Hexagonal Zr2Se3Te from first principles

Zr2Se3Te was modelled from Mo2Se3Te (P-6m2) by replacing Mo by Zr.

Method
We optimised the atoms and lattice with plane-wave rev-vdW-DF2 in VASP, keeping the symmetry. We then ran the hybrid HSE06+D3(BJ) (VASP) on the result. For comparison we relaxed it with r2SCAN+D3(BJ) (GPAW).

Computing times, on virtual CPUs of a shared Intel Xeon server
Method | k-points | One run
rev-vdW-DF2 (VASP) | 11×11×1 | not given
TASK (VASP) | 11×11×1 | not given
r2SCAN+D3(BJ) (GPAW) | 11×11×1 | 2.6 min on 8 CPUs
HSE06+D3(BJ) (VASP) | 10×10×1 | not given
One run is the wall time to compute the 12-atom cell from scratch, at fixed geometry with those k-points, plus any analysis of its bands, orbitals and charges, which differs between methods. HSE06+D3(BJ) (VASP) takes its exact exchange from every second k-point along each axis.

HSE06+D3(BJ) tends to make a metal's bands too wide and its moments too large, so a GGA is often nearer to measurement. The density of states is a broadened average over interpolated bands, and can be 20% or more from the value at the Fermi level itself.

Properties
Property | rev-vdW-DF2 | HSE06+D3(BJ) | r2SCAN+D3(BJ)
Formation energy (eV/atom) | −1.097 | n/a | −1.284
Volume per atom (Å³) | 26.29 | n/a | 26.63
Density of states within 0.4 eV of E_F (states/eV per atom) | 0.51 | 0.22 | 0.40

It has no band gap in rev-vdW-DF2. It has none in HSE06+D3(BJ) either.

Structure
The crystal is hexagonal (P-6m2). Its primitive cell in POSCAR format:
Zr2Se3Te
1.0
3.7298 0 0
-1.8649 3.2301 0
0 0 26.1837
Se Zr Te
6 4 2
Direct
0 0 0.1787
0 0 0.8213
0 0 0.3065
0 0 0.6935
0.3333 0.6667 0.0639
0.3333 0.6667 0.9361
0 0 0
0 0 0.5
0.3333 0.6667 0.2423
0.3333 0.6667 0.7577
0.3333 0.6667 0.4264
0.3333 0.6667 0.5736